Pb3CdSnTe5 (R3m)

The starting structure is that of Pb4SnTe5 (R-3m), with 1/4 of the Pb replaced by Cd in one ordered arrangement.

How was it computed?
Structure relaxed by PBEsol in our DFT code. Also run on that structure: the hybrid HSE06 (VASP). Relaxed separately: the machine-learned potential PET-OMAD-S and r2SCAN (our DFT code).

Computing times, on virtual CPUs of a shared AMD EPYC server
Method | k-points | One run
PBEsol (our DFT code) | 6×6×6 | 65 s on 1 CPU
r2SCAN (our DFT code) | 6×6×6 | 79 s on 1 CPU
HSE06 (VASP) | 4×4×4 | not given
B3LYP (our DFT code) | 4×4×4 | 85 s on 6 CPUs
PET-OMAD-S | n/a | under 1 s on 1 CPU
One run is the wall time to compute the 10-atom cell from scratch, at fixed geometry with those k-points, plus any analysis of its bands, orbitals and charges, which differs between methods. Semilocal runs correct the energies, forces and stresses of HSE06 (VASP) and B3LYP (our DFT code) for a coarse k-mesh, and a single run's time leaves them out.

Spin-orbit coupling is left out of the properties listed below, though the crystal holds Pb and Te. The HSE06 k-mesh is coarse, which can put its gap about 0.1 eV off. A review of the runs doubts the band gap and volume per atom from B3LYP (our DFT code), as this method may have relaxed the cell to another structure than the given one.

What does the calculation predict?
Property | Method and value
Band gap (eV) | PBEsol gives 0.26, HSE06 gives 0.59, r2SCAN gives 0.51
Formation energy (eV/atom) | PBEsol gives −0.333, PET-OMAD-S gives −0.334, r2SCAN gives −0.436
Volume per atom (Å³) | PBEsol gives 31.56, PET-OMAD-S gives 31.55, r2SCAN gives 32.91
Bulk modulus (GPa) | PET-OMAD-S gives 42, r2SCAN gives 45
Harmonic-mean electron mass (m_e) | r2SCAN gives 0.133
Harmonic-mean hole mass (m_e) | r2SCAN gives 0.19

The hybrid B3LYP in our DFT code disagrees on the band gap, giving 1.67 eV.

What is known of its stability?
At 0 K, PBEsol finds no imaginary vibration at the zone centre, though r2SCAN finds a vibration that is very soft or unstable.

Where are the atoms?
The crystal is trigonal (R3m). Its primitive cell in extended XYZ format, in Å:
10
Lattice="2.2367 3.8741 0 -2.2367 3.8741 0 0 -2.5827 18.2118" pbc="T T T"
Cd 0 0 10.947
Sn 0 5.165 18.149
Te 0 5.165 1.73
Te 0 2.583 9.346
Te 0 0 5.528
Te 0 0 16.376
Te 0 5.165 12.55
Pb 0 2.583 14.466
Pb 0 5.165 7.429
Pb 0 2.583 3.643

Cd has 6 Te at 3.04 Å; Sn has 6 Te at 3.13 to 3.14 Å.